Relaxed structures: GaAl4P5

Films of GaAl4P5 with (11-20) faces were cut to different thicknesses. Each has the bulk's composition, and bare surfaces. Indices refer to the conventional cell of the ordered crystal (R3m). On the cubic axes of the simpler crystal in which Al and Ga aren't told apart, (11-20) is of the type {110}. The in-plane lattice was held at the bulk's, and all atoms relaxed.

The (11-20) surface of GaAl4P5 (R3m), 3.9 Å film, relaxed in PBEsol (VASP):
20
Lattice="15.9287 0 0 -0.9376 6.6276 0 0 0 14.9323" pbc="T T F"
P 10.459 0.153 6.328
P 3.9 1.509 6.308
P 13.287 2.783 6.305
P 6.704 4.182 6.303
P 0.158 5.461 6.303
Al 12.502 0.8 7.245
Al 5.924 2.195 7.234
Al 15.306 3.474 7.237
Ga 8.751 4.777 7.206
Al 2.179 6.148 7.233
Al 15.775 0.16 7.695
Ga 9.22 1.463 7.726
Al 2.648 2.834 7.699
Al 12.033 4.114 7.688
Al 5.455 5.509 7.699
P 7.173 0.868 8.63
P 0.627 2.147 8.629
P 9.99 3.467 8.604
P 3.431 4.823 8.624
P 12.819 6.097 8.627

The (11-20) surface of GaAl4P5 (R3m), 5.8 Å film, relaxed in PBEsol (VASP):
30
Lattice="15.9287 0 0 -0.9376 6.6276 0 0 0 16.8646" pbc="T T F"
P 10.291 0.334 6.301
P 3.749 1.664 6.311
P 13.11 2.984 6.307
P 6.561 4.315 6.308
P -0.007 5.639 6.311
Al 12.502 0.811 6.863
Al 5.953 2.14 6.873
Al 15.311 3.466 6.868
Ga 8.761 4.79 6.86
Al 2.196 6.122 6.868
P 7.168 0.849 8.432
Ga 9.537 1.167 8.432
P 0.6 2.179 8.432
Al 2.976 2.477 8.432
P 9.975 3.51 8.432
Al 12.347 3.797 8.432
P 3.412 4.831 8.432
Al 5.787 5.125 8.432
P 12.774 6.152 8.432
Al -0.778 6.454 8.432
Al 12.502 0.811 10.001
Al 5.953 2.14 9.991
Al 15.311 3.466 9.997
Ga 8.761 4.79 10.004
Al 2.196 6.122 9.997
P 10.291 0.334 10.564
P 3.749 1.664 10.554
P 13.11 2.984 10.558
P 6.561 4.315 10.557
P -0.007 5.639 10.554

The (11-20) surface of GaAl4P5 (R3m), 7.7 Å film, relaxed in PBEsol (VASP):
40
Lattice="15.9287 0 0 -0.9376 6.6276 0 0 0 18.7969" pbc="T T F"
P 10.286 0.334 6.303
P 3.748 1.664 6.294
P 13.113 2.979 6.285
P 6.564 4.315 6.288
P -0.008 5.638 6.292
Al 12.454 0.859 6.984
Al 5.906 2.192 6.987
Al 15.267 3.514 6.981
Ga 8.722 4.828 6.965
Al 2.149 6.171 6.982
Ga 9.464 1.23 8.33
Al 2.913 2.547 8.311
Al 12.281 3.865 8.302
Al 5.728 5.197 8.309
Al -0.84 6.521 8.31
P 7.123 0.895 8.493
P 0.562 2.222 8.488
P 9.933 3.55 8.478
P 3.375 4.875 8.485
P 12.737 6.193 8.492
P 10.402 0.236 10.319
P 3.844 1.562 10.312
P 13.206 2.879 10.305
P 6.654 4.209 10.304
P 0.093 5.536 10.309
Al 12.75 0.552 10.495
Al 6.197 1.883 10.488
Al -0.371 3.208 10.486
Ga 8.995 4.544 10.467
Al 2.444 5.861 10.486
Al 15.736 0.2 11.816
Ga 9.191 1.514 11.832
Al 2.618 2.857 11.814
Al 11.985 4.173 11.813
Al 5.437 5.505 11.81
P 7.033 1.001 12.509
P 0.461 2.324 12.505
P 9.817 3.648 12.494
P 3.279 4.978 12.503
P 12.644 6.293 12.512
